Relaxed structures: WMo

Biaxial strain was applied to WMo in the (010) plane. Positive strain is tensile. Indices refer to the conventional cell of the ordered crystal (Ama2). On the cubic axes of the simpler crystal in which Mo and W aren't told apart, (010) is of the type {110}. The atoms and the rest of the lattice relaxed, so that the only stress is the imposed one.

WMo (Ama2), relaxed in PBEsol (GPAW):
{"group": "Ama2", "cell": {"a": 5.0, "b": 7.101, "c": 7.103}, "sites": [["Mo", "4a", 0, 0, 0.5009], ["Mo", "4b", 0.25, 0.1255, 0.1245], ["W", "4b", 0.25, 0.2508, 0.75], ["W", "4b", 0.25, 0.3756, 0.3746]]}

WMo (Ama2), +1.2% biaxial strain in the (010) plane, relaxed in PBEsol (GPAW):
{"group": "Ama2", "cell": {"a": 5.059, "b": 7.022, "c": 7.188}, "sites": [["Mo", "4a", 0, 0, 0.501], ["Mo", "4b", 0.25, 0.1252, 0.1247], ["W", "4b", 0.25, 0.2509, 0.75], ["W", "4b", 0.25, 0.3756, 0.3743]]}

WMo (Ama2), +2.4% biaxial strain in the (010) plane, relaxed in PBEsol (GPAW):
{"group": "Ama2", "cell": {"a": 5.119, "b": 6.946, "c": 7.274}, "sites": [["Mo", "4a", 0, 0, 0.501], ["Mo", "4b", 0.25, 0.1248, 0.1249], ["W", "4b", 0.25, 0.2509, 0.75], ["W", "4b", 0.25, 0.3757, 0.374]]}

WMo (Ama2), +3.6% biaxial strain in the (010) plane, relaxed in PBEsol (GPAW):
{"group": "Ama2", "cell": {"a": 5.179, "b": 6.875, "c": 7.359}, "sites": [["Mo", "4a", 0, 0, 0.5011], ["Mo", "4b", 0.25, 0.1245, 0.1252], ["W", "4b", 0.25, 0.2509, 0.7501], ["W", "4b", 0.25, 0.3757, 0.3737]]}

WMo (Ama2), +3.6% biaxial strain in the (010) plane, other dimensions held, relaxed in PBEsol (GPAW):
{"group": "Ama2", "cell": {"a": 5.179, "b": 7.101, "c": 7.359}, "sites": [["Mo", "4a", 0, 0, 0.5011], ["Mo", "4b", 0.25, 0.1247, 0.125], ["W", "4b", 0.25, 0.2505, 0.75], ["W", "4b", 0.25, 0.3761, 0.3739]]}
